HfTa3VC5 (Imm2)

The starting structure is that of TaC (Fm-3m), with 1/5 of the Ta replaced by Hf and 1/5 of the Ta replaced by V in one ordered arrangement.

How was it computed?
PBE: plane-wave DFT (VASP), gave the structure
PET-OMat-S: machine-learned potential, relaxed for itself

Computing times, on virtual CPUs of a shared server
Method | k-points | One run
PBE (VASP) | 11×11×11 | not given
r2SCAN (GPAW) | 11×11×11 | 45 min on 8 CPUs
PET-OMat-S | n/a | under 1 s on 1 CPU
One run is the wall time to compute the 10-atom cell from scratch, at fixed geometry with those k-points, plus any analysis of its bands, orbitals and charges, which differs between methods.

The density of states is a broadened average over interpolated bands, and can be 20% or more from the value at the Fermi level itself. The formation energy's elemental references include diamond-cubic C.

What does the calculation predict?
Method | Formation energy (eV/atom) | Volume per atom (Å³) | Bulk modulus (GPa) | Density of states at E_F (states/eV per atom)
PBE | −0.676 | 11.08 | n/a | 0.35
PET-OMat-S | −0.668 | 11.08 | 283 | n/a

It has no band gap in PBE, and the states at the Fermi level are mainly V d and Ta d.

What is known of its stability?
At 0 K, PET-OMat-S finds it unstable, with imaginary vibration in a supercell of 80 atoms (down to 134i cm⁻¹).

Where are the atoms?
The crystal is orthorhombic, Imm2 (No. 44), with a = 3.153 Å, b = 4.467 Å, c = 15.733 Å. Its sites are C 2b (1/2, 0, 0.3001), 2b (1/2, 0, 0.1028), 2b (0, 1/2, 0.3937), 2b (0, 1/2, 0.2037), 2b (0, 1/2, 0.0002); V 2a (0, 0, 0.7981); Hf 2a (0, 0, 0.9978); Ta 2a (0, 0, 0.6035), 2a (0, 0, 0.3963), 2a (0, 0, 0.2038).